Relaxed structures: Cu2CdSnS4

One point defect at a time was put into Cu2CdSnS4: Cd-on-S antisite; Cd vacancy. The perfect cell has 32 atoms. Its lattice was held, and the atoms relaxed.

A neutral Cd-on-S antisite in Cu2CdSnS4 (I-42m), 32-atom cell, relaxed in r2SCAN:
32
Lattice="5.5811 -5.5811 0 -5.5811 -5.5811 0 5.5811 0 -10.8842" pbc="T T T"
Sn 8.342 -8.342 -10.863
Cd -0.022 -5.559 -10.705
S 4.062 -9.643 -9.376
S 6.955 -6.955 -9.429
S 4.132 -4.132 -9.414
S 1.442 -7.023 -9.288
Cu 5.477 -8.258 -8.217
Cu 2.711 -5.457 -8.177
Cu 8.258 -5.477 -8.217
Cu 5.457 -2.711 -8.177
S 1.238 -4.118 -7.068
S 4.118 -1.238 -7.068
S 4.155 -6.832 -7.001
S 6.832 -4.155 -7.001
Cd 2.918 -8.499 -5.568
Cd 2.726 -2.726 -5.616
Sn 0.174 -5.755 -5.483
Sn 5.585 -5.585 -5.471
S -1.303 -4.278 -4.01
S 4.184 -4.184 -4.032
S 1.342 -1.342 -3.95
Cd 1.67 -7.251 -3.395
Cu -2.734 -5.598 -2.842
Cu 0.017 -2.847 -2.842
Cu -0.214 -8.804 -2.376
Cu 3.223 -5.367 -2.376
S -1.417 -7.054 -1.594
S 1.473 -4.164 -1.594
S 1.508 -9.882 -1.439
S 4.301 -7.089 -1.439
Cd -0.041 -5.54 -0.083
Sn 2.73 -2.73 -0.032

A neutral Cd-on-S antisite in Cu2CdSnS4 (I-42m), 32-atom cell, relaxed in PBE:
32
Lattice="5.6291 -5.6291 0 -5.6291 -5.6291 0 5.6291 0 -11.0152" pbc="T T T"
Sn 8.412 -8.412 -10.992
Cd -0.024 -5.605 -10.864
S 4.115 -9.744 -9.474
S 7.017 -7.017 -9.519
S 4.17 -4.17 -9.522
S 1.437 -7.066 -9.402
Cu 5.541 -8.353 -8.307
Cu 2.735 -5.513 -8.282
Cu 8.353 -5.541 -8.307
Cu 5.513 -2.735 -8.282
S 4.201 -6.896 -7.11
S 1.268 -4.165 -7.141
S 6.896 -4.201 -7.11
S 4.165 -1.268 -7.141
Cd 2.964 -8.593 -5.696
Cd 2.745 -2.745 -5.675
Sn 0.165 -5.794 -5.517
Sn 5.63 -5.63 -5.533
S 4.211 -4.211 -4.069
S -1.344 -4.286 -4.045
S 1.358 -1.358 -3.986
Cd 1.723 -7.352 -3.459
Cu -2.766 -5.646 -2.877
Cu 0.017 -2.864 -2.877
Cu -0.242 -8.858 -2.401
Cu 3.228 -5.387 -2.401
S -1.434 -7.092 -1.606
S 1.463 -4.195 -1.606
S 1.503 -9.947 -1.479
S 4.318 -7.132 -1.479
Cd -0.03 -5.599 -0.066
Sn 2.759 -2.759 -0.02

A neutral Cd-on-S antisite in Cu2CdSnS4 (I-42m), 32-atom cell, relaxed in r2SCAN+rVV10:
32
Lattice="5.5602 -5.5602 0 -5.5602 -5.5602 0 5.5602 0 -10.8279" pbc="T T T"
Sn 8.31 -8.31 -10.81
Cd -0.026 -5.534 -10.638
S 6.926 -6.926 -9.378
S 4.118 -4.118 -9.363
S 4.038 -9.599 -9.331
S 1.435 -6.995 -9.228
Cu 5.443 -8.214 -8.179
Cu 8.214 -5.443 -8.179
Cu 2.695 -5.426 -8.134
Cu 5.426 -2.695 -8.134
S 4.126 -6.803 -6.962
S 1.221 -4.093 -7.037
S 6.803 -4.126 -6.962
S 4.093 -1.221 -7.037
Cd 2.717 -2.717 -5.591
Cd 2.887 -8.447 -5.513
Sn 0.182 -5.742 -5.46
Sn 5.569 -5.569 -5.446
S -1.294 -4.267 -3.998
S 4.168 -4.168 -4.019
S 1.342 -1.342 -3.925
Cd 1.645 -7.205 -3.346
Cu -2.71 -5.586 -2.832
Cu 0.026 -2.85 -2.832
Cu -0.202 -8.796 -2.361
Cu 3.236 -5.358 -2.361
S -1.394 -7.038 -1.6
S 1.478 -4.167 -1.6
S 1.516 -9.868 -1.43
S 4.307 -7.076 -1.43
Cd -0.044 -5.516 -0.089
Sn 2.71 -2.71 -0.043

A neutral Cd vacancy in Cu2CdSnS4 (I-42m), 32-atom cell, spin-polarized, relaxed in r2SCAN+rVV10:
{"group": "I-4m2", "cell": {"a": 7.863, "c": 21.656}, "sites": [["Cd", "2b", 0, 0, 0.5], ["Cd", "2c", 0, 0.5, 0.25], ["Cd", "2d", 0, 0.5, 0.75], ["Cu", "16j", 0.2399, 0.2491, 0.879], ["S", "8i", 0, 0.2407, 0.18], ["S", "8i", 0, 0.2417, 0.9364], ["S", "8i", 0, 0.244, 0.6779], ["S", "8i", 0, 0.2609, 0.4305], ["Sn", "4e", 0, 0, 0.2514], ["Sn", "4f", 0, 0.5, 0.5042]]}
